Fe2Bi3O7 (Cc)

The starting structure is that of Mn2Bi3O7 (Cmc21), with Mn replaced by Fe.

VASP relaxed the atoms and the lattice in PBE+U, with PBE PAW potentials (O, Fe_pv, Bi), a 520 eV cutoff, Gaussian smearing of 0.05 eV, U = 5.3 eV on Fe d and 4×4×4 k-points along the computed cell's own vectors. r2SCAN was run once at that geometry, with no U, from the same starting spins. The spins are collinear and spin–orbit coupling is left out, so no moment has an orbital part. An atom's moment is the part within a sphere round it, so the atoms' moments needn't add up to the cell's. In a test, such moments on V to Ni lay typically 0.2 to 0.4 μB from measured ordered moments. In a test, a search of spin orders like the one below ended with antiparallel spins for three in four known antiferromagnets, and with parallel ones for seven in eight ferromagnets.

Computing times, on virtual CPUs of a shared server
Method | k-points | Work | Runs | Total CPU time
PBE+U (VASP) | 4×4×4 | 1 cell of 24 atoms, relaxed | 14 | 30 h
r2SCAN (VASP) | 4×4×4 | 1 cell of 24 atoms, fixed geometry | 1 | 4.2 h
A total includes any relaxation, mostly from another method's geometry, and further runs for band edges, spin states, other properties or references, whose cells and meshes can differ.

A machine-learned potential finds that the relaxed structure, once disturbed, distorts and gains about 13 meV per atom or more. The PBE+U formation energy is against the pure elements, each relaxed by the same method but with no U on Fe. It includes the fitted corrections of Wang et al. (2021) that the Materials Project uses: −0.687 eV for each O and −2.256 eV for each Fe. In a test on known compounds, such values lay typically 0.05 eV per atom from measured enthalpies, and over 0.18 in one case of ten. It doesn't show whether the crystal is stable against other compounds.

The crystal is monoclinic, Cc (No. 9), with a = 20.063 Å, b = 5.846 Å, c = 5.876 Å, β = 90.5°. These and the sites are of the conventional cell, and the computed one has 24 atoms.

Element | Site | Position | Spin moment in PBE+U (μB) | Spin moment in r2SCAN (μB)
O | 4a | 0.4924, 0.7397, 0.0359 | 0.10 | 0.07
O | 4a | 0.2169, 0.1543, 0.9136 | −0.01 | −0.03
O | 4a | 0.2924, 0.3387, 0.4689 | 0.07 | 0.08
O | 4a | 0.1341, 0.4777, 0.2481 | −0.05 | −0.14
O | 4a | 0.3766, 0.0151, 0.7759 | 0.19 | 0.24
O | 4a | 0.0837, 0.0221, 0.7470 | −0.03 | −0.08
O | 4a | 0.4024, 0.5104, 0.2878 | 0.12 | 0.14
Fe | 4a | 0.1043, 0.7311, 0.4963 | −3.73 | −3.72
Fe | 4a | 0.3937, 0.2309, 0.5113 | 4.29 | 4.05
Bi | 4a | 0.0017, 0.1506, 0.4178 | 0.01 | 0.01
Bi | 4a | 0.1857, 0.2338, 0.5398 | 0.01 | 0.02
Bi | 4a | 0.3162, 0.2744, 0.0276 | 0.00 | −0.01

Net spin moment of the 24-atom cell: PBE+U gives 2.00 μB, r2SCAN gives 1.34 μB
Formation energy: PBE+U gives −1.557 eV/atom
Volume: PBE+U gives 14.36 Å³ per atom

In PBE+U the state given has antiparallel spins that don't cancel, and a gap at the computed k-points. Its spins started with sizes of 5 μB on Fe. The crystal was first relaxed from a start with parallel spins, and two other patterns of signs were then tried at that geometry. The lower lay 20 meV per atom of Fe below the first state, so it was relaxed in its turn and is the one given. The first had parallel spins, with a net moment of 18.00 μB for this cell. An order that wasn't tried may lie lower. The relaxation kept the symmetry of the atoms and their starting spins. Any distortions of under 0.02 Å were then averaged out. The crystal started in the space group Cmc21 and ended in Cc. That change may belong to this one state at 0 K, and need not be seen in a sample. r2SCAN reached another spin state than PBE+U did.